Relaxed structures: GaAlN2

Hydrostatic pressure was applied to GaAlN2. The atoms and the lattice relaxed at each pressure.

GaAlN2 (P3m1), at 2.5 GPa, relaxed in PBEsol (VASP):
{"group": "P3m1", "cell": {"a": 3.134, "c": 10.138}, "sites": [["Al", "1a", 0, 0, 0.7517], ["Al", "1c", "2/3", "1/3", 0.9955], ["Ga", "1a", 0, 0, 0.2464], ["Ga", "1c", "2/3", "1/3", 0.5024], ["N", "1a", 0, 0, 0.4386], ["N", "1a", 0, 0, 0.9382], ["N", "1c", "2/3", "1/3", 0.182], ["N", "1c", "2/3", "1/3", 0.6951]]}

GaAlN2 (P3m1), at 5 GPa, relaxed in PBEsol (VASP):
{"group": "P3m1", "cell": {"a": 3.122, "c": 10.096}, "sites": [["Al", "1a", 0, 0, 0.7517], ["Al", "1c", "2/3", "1/3", 0.9954], ["Ga", "1a", 0, 0, 0.2464], ["Ga", "1c", "2/3", "1/3", 0.5024], ["N", "1a", 0, 0, 0.4386], ["N", "1a", 0, 0, 0.9382], ["N", "1c", "2/3", "1/3", 0.182], ["N", "1c", "2/3", "1/3", 0.6951]]}

GaAlN2 (P3m1), at 7.5 GPa, relaxed in PBEsol (VASP):
{"group": "P3m1", "cell": {"a": 3.111, "c": 10.057}, "sites": [["Al", "1a", 0, 0, 0.7517], ["Al", "1c", "2/3", "1/3", 0.9954], ["Ga", "1a", 0, 0, 0.2464], ["Ga", "1c", "2/3", "1/3", 0.5025], ["N", "1a", 0, 0, 0.4386], ["N", "1a", 0, 0, 0.9382], ["N", "1c", "2/3", "1/3", 0.182], ["N", "1c", "2/3", "1/3", 0.6952]]}
